Computed properties of K2CoF2Br2 (C2/m)

The starting structure is a calculated one from the Alexandria database (agm004544552).

r2SCAN: meta-GGA DFT (VASP), gave the structure
PBEsol: plane-wave DFT (VASP), relaxed for itself
CHGNet 0.3.0: machine-learned potential, relaxed for itself

Computing times, on virtual CPUs of a shared Intel Xeon server
Method | k-points | One run
r2SCAN (VASP) | 6×6×6 | not given
PBEsol (VASP) | 6×6×6 | not given
MS-PBEl (VASP) | 6×6×6 | not given
r2SCAN0 (VASP) | 4×4×4 | not given
HSE06 (VASP) | 4×4×4 | not given
CHGNet 0.3.0 | n/a | under 1 s on 1 CPU
PBEsol+DMFT (w2dynamics) | 10×10×10 | 17 min on 8 CPUs
One run is the wall time to compute the 7-atom cell from scratch, at fixed geometry with those k-points, plus any analysis of its bands, orbitals and charges, which differs between methods. DMFT's k-points and times are for primitive cells, which can have fewer atoms, and one run covers its bands and all the iterations of its loop.

r2SCAN often misses the gap of magnetic compounds like this one. The formation energy's elemental references include the Br2 molecule. The spins were started parallel, and another order may lie lower.

The crystal is monoclinic, C2/m (No. 12), with a = 12.576 Å, b = 3.992 Å, c = 7.364 Å, β = 121.6°. Its sites are F 4i (0.1701, 0, 0.072); K 4i (0.1868, 0, 0.731); Co 2a (0, 0, 0); Br 4i (0.5484, 0, 0.282). K has 3 F at 2.57 to 2.63 Å; Co has 4 Br at 2.71 and 2 F at 1.92 Å.

Property | Method and value
Formation energy (eV/atom) | r2SCAN gives −2.136, PBEsol gives −1.779
Bulk modulus (GPa) | CHGNet 0.3.0 gives 23

At 0 K, CHGNet 0.3.0 finds no imaginary vibration in a supercell of 28 atoms.